Trigonal Hf3PtS8 from first principles

This crystal was modelled from Hf3PtSe8 (P-3m1; itself made from HfSe2 by substitution) by replacing Se by S.

The geometry is from r2SCAN+D3(BJ) (VASP, 450 eV cutoff) under symmetry constraints. Single-point runs followed with the hybrid HSE06+D3(BJ) (VASP). Values from rev-vdW-DF2 (VASP) follow a separate relaxation.

Computing times, on virtual CPUs of a shared AMD EPYC server
Method | k-points | One run
r2SCAN+D3(BJ) (VASP) | 10×10×2 | not given
r2SCAN+D3(BJ) (GPAW) | 10×10×2 | 19 min on 8 CPUs
rev-vdW-DF2 (VASP) | 10×10×2 | not given
TM (VASP) | 10×10×2 | not given
HSE06+D3(BJ) (VASP) | 6×6×1 | not given
M06-SX (VASP) | 6×6×1 | not given
One run is the wall time to compute the 12-atom cell from scratch, at fixed geometry with those k-points, plus any analysis of its bands, orbitals and charges, which differs between methods.

Spin-orbit coupling is left out of the properties listed below, though the crystal holds Pt. The formation energy's elemental references include the S8 molecule.

{"space_group": "P-3m1 (No. 164)", "abc_angstrom": [3.597, 3.597, 22.809], "angles": [90, 90, 120], "sites": [["S", "2d", 0.6667, 0.3333, 0.1788], ["S", "2d", 0.3333, 0.6667, 0.0526], ["S", "2d", 0.6667, 0.3333, 0.4367], ["S", "2d", 0.3333, 0.6667, 0.3054], ["Hf", "2c", 0, 0, 0.2421], ["Hf", "1b", 0, 0, 0.5], ["Pt", "1a", 0, 0, 0]]}

Property | Method and value
Band gap (eV) | r2SCAN+D3(BJ) gives 1.06, HSE06+D3(BJ) gives 1.54, rev-vdW-DF2 gives 0.67
Formation energy (eV/atom) | r2SCAN+D3(BJ) gives −1.545, rev-vdW-DF2 gives −1.416
Volume per atom (Å³) | r2SCAN+D3(BJ) gives 21.30, rev-vdW-DF2 gives 21.14
Harmonic-mean electron mass (m_e) | r2SCAN+D3(BJ) gives 0.608, rev-vdW-DF2 gives 0.560

In r2SCAN+D3(BJ) the gap is indirect; the valence edge is mainly S p; the conduction edge is mainly Hf d.